Orthorhombic ZrMo3Si4 from first principles

This crystal was built from ZrTi3Si4 (Pmm2; itself made from TiSi by substitution) by replacing Ti by Ta, then replacing Ta by Mo.

Method
The geometry is from PBEsol (VASP, 450 eV cutoff) under symmetry constraints. Values from the machine-learned potential PET-OMat-S follow a separate relaxation.

Computing times, on virtual CPUs of a shared server
Method | k-points | One run
PBEsol (VASP) | 10×5×7 | 3.6 min on 1 CPU
rSCAN (VASP) | 10×5×7 | 3.3 min on 2 CPUs
PET-OMat-S | n/a | under 1 s on 1 CPU
One run is the wall time to compute the 8-atom cell from scratch, at fixed geometry with those k-points, plus any analysis of its bands, orbitals and charges, which differs between methods.

The density of states is a broadened average over interpolated bands, and can be 20% or more from the value at the Fermi level itself. In a related crystal, the density of states at E_F still moved on a denser k-mesh.

Structure
data_ZrMo3Si4
_symmetry_space_group_name_H-M 'Pmm2'
_symmetry_Int_Tables_number 25
_cell_length_a 3.104
_cell_length_b 7.692
_cell_length_c 5.111
_cell_angle_alpha 90
_cell_angle_beta 90
_cell_angle_gamma 90
loop_
_atom_site_label
_atom_site_fract_x
_atom_site_fract_y
_atom_site_fract_z
Si1 0 0.2324 0.6403
Si2 0.5 0.2465 0.1153
Mo1 0 0.5 0.9729
Mo2 0.5 0 0.469
Mo3 0 0 0.9766
Zr1 0.5 0.5 0.4761

Stability
At 0 K, PET-OMat-S finds no imaginary vibration in a supercell of 64 atoms.

Properties
Property | PBEsol | PET-OMat-S
Formation energy (eV/atom) | −0.342 | −0.296
Volume per atom (Å³) | 15.25 | 15.88
Bulk modulus (GPa) | n/a | 167
Density of states at E_F (states/eV per atom) | 0.51 | n/a

It has no band gap in PBEsol, and the states at the Fermi level are mainly Mo d.